Relaxed structures: RhAuIn4

Films of RhAuIn4 with (101) faces were cut to different thicknesses. Each has the bulk's composition, and bare surfaces. Indices refer to the conventional cell of the ordered crystal (P4/mmm). On the cubic axes of the simpler crystal in which Rh and Au aren't told apart, (101) is of the type {111}. The in-plane lattice was held at the bulk's, and all atoms relaxed.

The (101) surface of RhAuIn4 (P4/mmm), 3.7 Å film, relaxed in r2SCAN:
6
Lattice="7.9504 0 0 0 4.5197 0 0 0 14.9474" pbc="T T F"
In 4.2 2.26 6.557
In 7.905 0 6.752
Rh 5.375 0 7.474
Au 1.4 2.26 7.474
In 2.844 0 8.195
In 6.55 2.26 8.39

The (101) surface of RhAuIn4 (P4/mmm), 3.7 Å film, relaxed in PBEsol:
6
Lattice="7.9014 0 0 0 4.497 0 0 0 14.9474" pbc="T T F"
In 4.166 2.249 6.562
In 7.86 0 6.739
Rh 5.342 0 7.474
Au 1.391 2.249 7.474
In 2.823 0 8.208
In 6.517 2.249 8.385

The (101) surface of RhAuIn4 (P4/mmm), 7.4 Å film, relaxed in r2SCAN:
12
Lattice="7.9504 0 0 0 4.5197 0 0 0 18.6446" pbc="T T F"
In 7.846 0 6.473
In 4.237 2.26 6.695
Au 1.404 2.26 7.279
Rh 5.407 0 7.617
In 2.79 0 8.342
In 6.722 2.26 8.46
In 1.452 2.26 10.185
In 5.384 0 10.302
Rh 2.767 0 11.027
Au 6.77 2.26 11.365
In 3.937 2.26 11.95
In 0.328 0 12.172

The (101) surface of RhAuIn4 (P4/mmm), 7.4 Å film, relaxed in PBEsol:
12
Lattice="7.9014 0 0 0 4.497 0 0 0 18.6446" pbc="T T F"
In 7.805 0 6.501
In 4.21 2.249 6.712
Au 1.4 2.249 7.278
Rh 5.375 0 7.627
In 2.766 0 8.342
In 6.684 2.249 8.472
In 1.439 2.249 10.172
In 5.357 0 10.302
Rh 2.748 0 11.018
Au 6.724 2.249 11.367
In 3.913 2.249 11.933
In 0.319 0 12.144

The (101) surface of RhAuIn4 (P4/mmm), 11.1 Å film, relaxed in r2SCAN:
18
Lattice="7.9504 0 0 0 4.5197 0 0 0 22.3418" pbc="T T F"
In 7.909 0 6.591
In 4.168 2.26 6.665
Au 1.42 2.26 7.407
Rh 5.388 0 7.55
In 2.807 0 8.411
In 6.684 2.26 8.35
In 5.353 0 10.233
In 1.54 2.26 10.272
Rh 2.799 0 11.171
Au 6.774 2.26 11.171
In 0.246 0 12.109
In 4.059 2.26 12.069
In 2.791 0 13.931
In 6.865 2.26 13.992
Rh 0.21 0 14.792
Au 4.179 2.26 14.934
In 1.43 2.26 15.676
In 5.64 0 15.75

The (101) surface of RhAuIn4 (P4/mmm), 11.1 Å film, relaxed in PBEsol:
18
Lattice="7.9014 0 0 0 4.497 0 0 0 22.3418" pbc="T T F"
In 7.867 0 6.619
In 4.15 2.249 6.691
Au 1.419 2.249 7.416
Rh 5.36 0 7.568
In 2.79 0 8.426
In 6.652 2.249 8.371
In 5.323 0 10.242
In 1.53 2.249 10.268
Rh 2.782 0 11.171
Au 6.733 2.249 11.171
In 0.241 0 12.1
In 4.034 2.249 12.074
In 2.774 0 13.916
In 6.814 2.249 13.97
Rh 0.204 0 14.774
Au 4.145 2.249 14.926
In 5.598 0 15.723
In 1.414 2.249 15.651

The (101) surface of RhAuIn4 (P4/mmm), 14.8 Å film, relaxed in r2SCAN:
24
Lattice="7.9504 0 0 0 4.5197 0 0 0 26.039" pbc="T T F"
In 7.879 0 6.508
In 4.195 2.26 6.59
Au 1.414 2.26 7.362
Rh 5.384 0 7.496
In 2.809 0 8.368
In 6.665 2.26 8.381
In 5.34 0 10.195
In 1.479 2.26 10.256
Rh 2.748 0 11.108
Au 6.751 2.26 11.219
In 4.031 2.26 11.996
In 0.223 0 12.17
In 2.8 0 13.869
In 6.943 2.26 14.043
Au 4.222 2.26 14.82
Rh 0.275 0 14.931
In 5.633 0 15.844
In 1.544 2.26 15.783
In 0.214 0 17.671
In 4.308 2.26 17.658
Rh 5.59 0 18.543
Au 1.609 2.26 18.677
In 6.779 2.26 19.449
In 3.094 0 19.531

The (101) surface of RhAuIn4 (P4/mmm), 14.8 Å film, relaxed in PBEsol:
24
Lattice="7.9014 0 0 0 4.497 0 0 0 26.039" pbc="T T F"
In 7.839 0 6.555
In 4.17 2.249 6.632
Au 1.411 2.249 7.379
Rh 5.355 0 7.532
In 2.789 0 8.392
In 6.632 2.249 8.411
In 5.31 0 10.218
In 1.464 2.249 10.259
Rh 2.728 0 11.118
Au 6.708 2.249 11.234
In 4.001 2.249 12
In 0.219 0 12.174
In 2.785 0 13.865
In 6.904 2.249 14.039
Au 4.198 2.249 14.805
Rh 0.276 0 14.921
In 5.595 0 15.821
In 1.54 2.249 15.78
In 0.216 0 17.647
In 4.273 2.249 17.628
Rh 5.551 0 18.507
Au 1.594 2.249 18.66
In 6.736 2.249 19.407
In 3.066 0 19.484
